Monoclinic BeHgZn2S3Se from first principles

This crystal was built from Hg2Zn2S3Se (Cm; itself made from ZnS by substitution) by replacing 50% of the Hg by Cd in an ordered pattern, then replacing Cd by Be.

Our DFT code relaxed the cell in HSE06, with our DFT code's soft PAW datasets, plane waves to 420 eV, Gaussian smearing of 0.02 eV. A copy was also relaxed with r2SCAN (our DFT code) and the machine-learned potential PET-OMat-S.

Computing times, on virtual CPUs of a shared AMD EPYC server
Method | k-points | One run
HSE06 (our DFT code) | 7×4×7 | 64 s on 4 CPUs
r2SCAN (our DFT code) | 7×4×7 | 1.8 min on 1 CPU
TASK (VASP) | 7×4×7 | not given
r2SCAN+rVV10 (our DFT code) | 7×4×7 | 44 s on 1 CPU
RS-DDH (our DFT code) | 4×2×4 | 54 s on 1 CPU
PET-OMat-S | n/a | under 1 s on 1 CPU
One run is the wall time to compute the 8-atom cell from scratch, at fixed geometry with those k-points, plus any analysis of its bands, orbitals and charges, which differs between methods. One run of RS-DDH (our DFT code) leaves out the run for its permittivity.

Spin-orbit coupling is left out of the properties listed below, though the crystal holds Hg. The formation energy's elemental references include the S8 molecule.

Property | Method and value
Band gap (eV) | HSE06 gives 2.15, r2SCAN gives 1.55
Formation energy (eV/atom) | HSE06 gives −0.726, r2SCAN gives −0.736, PET-OMat-S gives −0.589
Volume per atom (Å³) | HSE06 gives 20.62, r2SCAN gives 20.46, PET-OMat-S gives 21.05
Bulk modulus (GPa) | PET-OMat-S gives 62
Harmonic-mean electron mass (m_e) | HSE06 gives 0.186, r2SCAN gives 0.181
Harmonic-mean hole mass (m_e) | HSE06 gives 0.48, r2SCAN gives 0.45

In HSE06 the gap is direct.

At 0 K, PBEsol in our DFT code finds no imaginary vibration at the zone centre.

data_BeHgZn2S3Se
_symmetry_space_group_name_H-M 'Cm'
_symmetry_Int_Tables_number 8
_cell_length_a 14.367
_cell_length_b 3.864
_cell_length_c 6.679
_cell_angle_alpha 90
_cell_angle_beta 117.18
_cell_angle_gamma 90
loop_
_atom_site_label
_atom_site_fract_x
_atom_site_fract_y
_atom_site_fract_z
S1 0.3354 0 0.6891
S2 0.5545 0 0.2025
S3 0.0535 0 0.7346
Zn1 0.003 0 0.3346
Zn2 0.2384 0 0.8951
Se1 0.8135 0 0.1254
Be1 0.5013 0 0.8412
Hg1 0.7504 0 0.4276